Monoclinic Cr2MoTe6 from first principles

Cr2MoTe6 was modelled from V2MoTe6 (C2/m) by replacing V by Cr.

Structure relaxed by r2SCAN+rVV10 in our DFT code.

Computing times, on virtual CPUs of a shared AMD EPYC server
Method | k-points | One run
r2SCAN+rVV10 (our DFT code) | 9×5×9 | 2.3 min on 6 CPUs
r2SCAN+rVV10 (VASP) | 9×5×9 | not given
HSE06 (VASP) | 5×3×5 | not given
PBEsol+DMFT (w2dynamics) | 10×4×10 | not given
One run is the wall time to compute the 9-atom cell from scratch, at fixed geometry with those k-points, plus any analysis of its bands, orbitals and charges, which differs between methods. DMFT's k-points and times are for primitive cells, which can have fewer atoms, and one run covers its bands and all the iterations of its loop.

A machine-learned potential finds that this structure, once disturbed, distorts and gains at least 6 meV per atom. r2SCAN+rVV10 tends to overstate a metal's moments. Bulk Cr2MoTe6 was computed with parallel spins. At its relaxed geometry under rVV10, the lower of two antiparallel starts ends within 15 meV per magnetic atom, so the true order is left open.

The crystal is monoclinic (C2/m). Its primitive cell in extended XYZ format, in Å:
9
Lattice="0 3.6365 0 -2.8393 0 7.5323 8.586 -1.8183 0.1588" pbc="T T T"
Cr 3.907 0 5.259
Cr 1.839 1.818 2.432
Mo 0 0 0
Te 2.679 0 0.662
Te 3.068 1.818 7.029
Te 1.324 0 4.363
Te 4.422 1.818 3.328
Te 7.796 0 2.076
Te -2.049 1.818 5.615

Property | r2SCAN+rVV10

The hybrid HSE06 in our DFT code has no result, as its electronic state failed the program's own checks. Dynamical mean-field theory (PBEsol+DMFT in w2dynamics; U = 4.5 eV and J = 0.7 eV on Cr d; U = 3.2 eV and J = 0.53 eV on Mo d; a static U of 2 eV on Te p) describes the paramagnet at 600 K. Such results depend on U and J, and some true Mott insulators stay metals. The paramagnet is a bad metal, in which d electrons of Cr scatter too strongly to form quasiparticles, so it has no mass enhancement. It has unscreened d moments of up to 2.9 μB.